Relaxed structures: Ti3MoIr

Films of Ti3MoIr with (001) faces were cut to different thicknesses. Each has the bulk's composition, and bare surfaces. Indices refer to the conventional cell of the ordered crystal (Cmcm). On the tetragonal axes of the simpler crystal in which Mo and Ir aren't told apart, (001) is of the type {110}. The in-plane lattice was held at the bulk's, and all atoms relaxed.

Ti3MoIr (Cmcm), relaxed in PBEsol:
{"group": "Cmcm", "cell": {"a": 4.388, "b": 15.582, "c": 4.405}, "sites": [["Ir", "4c", 0, 0.3505, 0.25], ["Mo", "4c", 0, 0.1492, 0.25], ["Ti", "4c", 0, 0.0566, 0.75], ["Ti", "4c", 0, 0.2499, 0.75], ["Ti", "4c", 0, 0.4428, 0.75]]}

The (001) surface of Ti3MoIr (Cmcm), 4.4 Å film, relaxed in r2SCAN:
10
Lattice="8.1604 -0.0005 0 -1.1995 4.2594 0 0 0 15.2023" pbc="T T F"
Ti 0.938 0.264 6.581
Ti 3.717 1.047 6.571
Ti 6.655 1.874 6.584
Ir 1.667 2.768 6.638
Mo 4.68 3.617 6.553
Mo 2.281 0.642 8.65
Ir 5.293 1.491 8.565
Ti 0.306 2.385 8.618
Ti 3.244 3.212 8.631
Ti 6.023 3.995 8.621

The (001) surface of Ti3MoIr (Cmcm), 4.4 Å film, relaxed in PBEsol:
10
Lattice="8.0938 0 0 -1.1895 4.2237 0 0 0 15.2023" pbc="T T F"
Ti 0.913 0.257 6.585
Ti 3.689 1.039 6.572
Ti 6.618 1.864 6.579
Ir 1.647 2.743 6.635
Mo 4.644 3.587 6.578
Mo 2.26 0.636 8.624
Ir 5.257 1.48 8.567
Ti 0.287 2.36 8.623
Ti 3.215 3.185 8.63
Ti 5.991 3.966 8.617

The (001) surface of Ti3MoIr (Cmcm), 6.6 Å film, relaxed in r2SCAN:
15
Lattice="8.1604 -0.0005 0 -1.1995 4.2594 0 0 0 17.4045" pbc="T T F"
Ti 0.908 0.256 6.538
Ti 6.65 1.873 6.528
Mo 4.694 3.62 6.519
Ti 3.744 1.054 6.552
Ir 1.678 2.771 6.648
Mo 2.271 0.64 8.702
Ir 5.306 1.494 8.702
Ti 0.209 2.357 8.702
Ti 3.223 3.206 8.702
Ti 6.143 4.029 8.702
Ir 1.678 2.771 10.757
Ti 0.908 0.256 10.866
Ti 3.744 1.054 10.853
Ti 6.65 1.873 10.877
Mo 4.694 3.62 10.885

The (001) surface of Ti3MoIr (Cmcm), 6.6 Å film, relaxed in PBEsol:
15
Lattice="8.0938 0 0 -1.1895 4.2237 0 0 0 17.4045" pbc="T T F"
Ti 0.893 0.251 6.549
Ti 6.604 1.86 6.53
Mo 4.661 3.592 6.549
Ti 3.719 1.047 6.562
Ir 1.657 2.746 6.655
Mo 2.246 0.633 8.702
Ir 5.266 1.483 8.702
Ti 0.197 2.335 8.702
Ti 3.198 3.18 8.702
Ti 6.099 3.997 8.702
Ir 1.657 2.746 10.75
Ti 3.719 1.047 10.842
Ti 0.893 0.251 10.855
Ti 6.604 1.86 10.874
Mo 4.661 3.592 10.856

The (001) surface of Ti3MoIr (Cmcm), 8.8 Å film, relaxed in r2SCAN:
20
Lattice="8.1604 -0.0005 0 -1.1995 4.2594 0 0 0 19.6068" pbc="T T F"
Ti 0.92 0.259 6.523
Ti 6.635 1.869 6.547
Mo 4.671 3.614 6.513
Ti 3.745 1.055 6.58
Ir 1.682 2.772 6.631
Mo 2.259 0.636 8.702
Ir 5.301 1.493 8.702
Ti 0.236 2.365 8.658
Ti 3.198 3.199 8.699
Ti 6.12 4.022 8.67
Ti 0.841 0.237 10.937
Ti 3.762 1.06 10.908
Ti 6.725 1.894 10.949
Ir 1.66 2.766 10.905
Mo 4.702 3.623 10.905
Ir 5.279 1.487 12.976
Ti 3.216 3.204 13.026
Mo 2.289 0.645 13.094
Ti 0.326 2.39 13.06
Ti 6.041 4 13.084

The (001) surface of Ti3MoIr (Cmcm), 8.8 Å film, relaxed in PBEsol:
20
Lattice="8.0938 0 0 -1.1895 4.2237 0 0 0 19.6068" pbc="T T F"
Ti 0.907 0.255 6.544
Ti 3.724 1.049 6.598
Ti 6.595 1.857 6.564
Ir 1.664 2.748 6.642
Mo 4.64 3.586 6.557
Mo 2.242 0.631 8.705
Ir 5.265 1.483 8.717
Ti 0.225 2.343 8.666
Ti 3.175 3.174 8.706
Ti 6.08 3.992 8.684
Ti 0.825 0.232 10.923
Ti 3.729 1.05 10.9
Ti 6.679 1.881 10.941
Ir 1.639 2.741 10.89
Mo 4.663 3.592 10.902
Mo 2.264 0.638 13.049
Ir 5.24 1.476 12.964
Ti 0.31 2.367 13.042
Ti 3.18 3.175 13.009
Ti 5.997 3.968 13.063
